Relaxed structures: MnIr2Al3

In MnIr2Al3, one Al atom in 12 (8-fold site) was replaced by Ge, Hg or Pb. All runs used one cell of 24 atoms, in which the atoms and the lattice relaxed.

MnIr2Al3 (P4/mmm), spin-polarized, relaxed in HSE06:
{"group": "P4/mmm", "cell": {"a": 2.921, "c": 9.759}, "sites": [["Al", "1d", 0.5, 0.5, 0.5], ["Al", "2h", 0.5, 0.5, 0.1827], ["Ir", "2g", 0, 0, 0.3412], ["Mn", "1a", 0, 0, 0]]}

MnIr2Al3 (P4/mmm), spin-polarized, relaxed in HSEsol:
{"group": "P4/mmm", "cell": {"a": 2.908, "c": 9.615}, "sites": [["Al", "1d", 0.5, 0.5, 0.5], ["Al", "2h", 0.5, 0.5, 0.18], ["Ir", "2g", 0, 0, 0.3403], ["Mn", "1a", 0, 0, 0]]}

Ge substituting for Al (8-fold site) in MnIr2Al3 (P4/mmm), 1 in 12, spin-polarized, relaxed in r2SCAN:
{"group": "I4/mmm", "cell": {"a": 5.81, "c": 19.373}, "sites": [["Al", "2a", 0, 0, 0], ["Al", "4c", 0, 0.5, 0], ["Al", "4e", 0, 0, 0.1631], ["Al", "4e", 0, 0, 0.3349], ["Al", "8g", 0, 0.5, 0.1635], ["Ge", "2b", 0, 0, 0.5], ["Ir", "16m", 0.2492, 0.2492, 0.4192], ["Mn", "8f", 0.25, 0.25, 0.25]]}

Ge substituting for Al (8-fold site) in MnIr2Al3 (P4/mmm), 1 in 12, spin-polarized, relaxed in PBEsol (doubtful: it relaxed to a cell whose proportions differ from the given one's by over 8%):
{"group": "I4/mmm", "cell": {"a": 5.905, "c": 17.877}, "sites": [["Al", "2a", 0, 0, 0], ["Al", "4c", 0, 0.5, 0], ["Al", "4e", 0, 0, 0.1714], ["Al", "4e", 0, 0, 0.3263], ["Al", "8g", 0, 0.5, 0.172], ["Ge", "2b", 0, 0, 0.5], ["Ir", "16m", 0.249, 0.249, 0.4157], ["Mn", "8f", 0.25, 0.25, 0.25]]}

Ge substituting for Al (8-fold site) in MnIr2Al3 (P4/mmm), 1 in 12, spin-polarized, relaxed in HSE06:
{"group": "I4/mmm", "cell": {"a": 5.797, "c": 19.925}, "sites": [["Al", "2a", 0, 0, 0], ["Al", "4c", 0, 0.5, 0], ["Al", "4e", 0, 0, 0.1582], ["Al", "4e", 0, 0, 0.3397], ["Al", "8g", 0, 0.5, 0.1587], ["Ge", "2b", 0, 0, 0.5], ["Ir", "16m", 0.2491, 0.2491, 0.4213], ["Mn", "8f", 0.25, 0.25, 0.25]]}

Ge substituting for Al (8-fold site) in MnIr2Al3 (P4/mmm), 1 in 12, spin-polarized, relaxed in HSEsol:
{"group": "I4/mmm", "cell": {"a": 5.772, "c": 19.593}, "sites": [["Al", "2a", 0, 0, 0], ["Al", "4c", 0, 0.5, 0], ["Al", "4e", 0, 0, 0.1597], ["Al", "4e", 0, 0, 0.3382], ["Al", "8g", 0, 0.5, 0.1603], ["Ge", "2b", 0, 0, 0.5], ["Ir", "16m", 0.249, 0.249, 0.4208], ["Mn", "8f", 0.25, 0.25, 0.25]]}

Hg substituting for Al (8-fold site) in MnIr2Al3 (P4/mmm), 1 in 12, spin-polarized, relaxed in r2SCAN:
{"group": "I4/mmm", "cell": {"a": 5.927, "c": 19.022}, "sites": [["Al", "2a", 0, 0, 0], ["Al", "4c", 0, 0.5, 0], ["Al", "4e", 0, 0, 0.1658], ["Al", "4e", 0, 0, 0.336], ["Al", "8g", 0, 0.5, 0.165], ["Hg", "2b", 0, 0, 0.5], ["Ir", "16m", 0.2441, 0.2441, 0.0872], ["Mn", "8f", 0.25, 0.25, 0.25]]}

Hg substituting for Al (8-fold site) in MnIr2Al3 (P4/mmm), 1 in 12, spin-polarized, relaxed in PBEsol:
{"group": "I4/mmm", "cell": {"a": 5.947, "c": 18.169}, "sites": [["Al", "2a", 0, 0, 0], ["Al", "4c", 0, 0.5, 0], ["Al", "4e", 0, 0, 0.1708], ["Al", "4e", 0, 0, 0.3311], ["Al", "8g", 0, 0.5, 0.1699], ["Hg", "2b", 0, 0, 0.5], ["Ir", "16m", 0.2436, 0.2436, 0.0884], ["Mn", "8f", 0.25, 0.25, 0.25]]}

Hg substituting for Al (8-fold site) in MnIr2Al3 (P4/mmm), 1 in 12, spin-polarized, relaxed in HSE06:
{"group": "I4/mmm", "cell": {"a": 5.877, "c": 20.006}, "sites": [["Al", "2a", 0, 0, 0], ["Al", "4c", 0, 0.5, 0], ["Al", "4e", 0, 0, 0.1594], ["Al", "4e", 0, 0, 0.3428], ["Al", "8g", 0, 0.5, 0.1586], ["Hg", "2b", 0, 0, 0.5], ["Ir", "16m", 0.2444, 0.2444, 0.085], ["Mn", "8f", 0.25, 0.25, 0.25]]}

Hg substituting for Al (8-fold site) in MnIr2Al3 (P4/mmm), 1 in 12, spin-polarized, relaxed in HSEsol:
{"group": "I4/mmm", "cell": {"a": 5.853, "c": 19.625}, "sites": [["Al", "2a", 0, 0, 0], ["Al", "4c", 0, 0.5, 0], ["Al", "4e", 0, 0, 0.1612], ["Al", "4e", 0, 0, 0.3409], ["Al", "8g", 0, 0.5, 0.1604], ["Hg", "2b", 0, 0, 0.5], ["Ir", "16m", 0.2445, 0.2445, 0.0854], ["Mn", "8f", 0.25, 0.25, 0.25]]}

Pb substituting for Al (8-fold site) in MnIr2Al3 (P4/mmm), 1 in 12, spin-polarized, relaxed in r2SCAN:
{"group": "I4/mmm", "cell": {"a": 5.842, "c": 19.8}, "sites": [["Al", "2a", 0, 0, 0], ["Al", "4c", 0, 0.5, 0], ["Al", "4e", 0, 0, 0.1661], ["Al", "4e", 0, 0, 0.3349], ["Al", "8g", 0, 0.5, 0.1649], ["Ir", "16m", 0.2448, 0.2448, 0.0866], ["Mn", "8f", 0.25, 0.25, 0.25], ["Pb", "2b", 0, 0, 0.5]]}

Pb substituting for Al (8-fold site) in MnIr2Al3 (P4/mmm), 1 in 12, spin-polarized, relaxed in PBEsol (doubtful: it relaxed to a cell whose proportions differ from the given one's by over 8%):
{"group": "I4/mmm", "cell": {"a": 5.978, "c": 18.002}, "sites": [["Al", "2a", 0, 0, 0], ["Al", "4c", 0, 0.5, 0], ["Al", "4e", 0, 0, 0.1746], ["Al", "4e", 0, 0, 0.3261], ["Al", "8g", 0, 0.5, 0.1732], ["Ir", "16m", 0.2432, 0.2432, 0.088], ["Mn", "8f", 0.25, 0.25, 0.25], ["Pb", "2b", 0, 0, 0.5]]}

Pb substituting for Al (8-fold site) in MnIr2Al3 (P4/mmm), 1 in 12, spin-polarized, relaxed in HSE06:
{"group": "I4/mmm", "cell": {"a": 5.836, "c": 20.304}, "sites": [["Al", "2a", 0, 0, 0], ["Al", "4c", 0, 0.5, 0], ["Al", "4e", 0, 0, 0.1615], ["Al", "4e", 0, 0, 0.3398], ["Al", "8g", 0, 0.5, 0.1602], ["Ir", "16m", 0.245, 0.245, 0.0846], ["Mn", "8f", 0.25, 0.25, 0.25], ["Pb", "2b", 0, 0, 0.5]]}

Pb substituting for Al (8-fold site) in MnIr2Al3 (P4/mmm), 1 in 12, spin-polarized, relaxed in HSEsol:
{"group": "I4/mmm", "cell": {"a": 5.812, "c": 19.94}, "sites": [["Al", "2a", 0, 0, 0], ["Al", "4c", 0, 0.5, 0], ["Al", "4e", 0, 0, 0.1629], ["Al", "4e", 0, 0, 0.3381], ["Al", "8g", 0, 0.5, 0.1617], ["Ir", "16m", 0.245, 0.245, 0.0848], ["Mn", "8f", 0.25, 0.25, 0.25], ["Pb", "2b", 0, 0, 0.5]]}
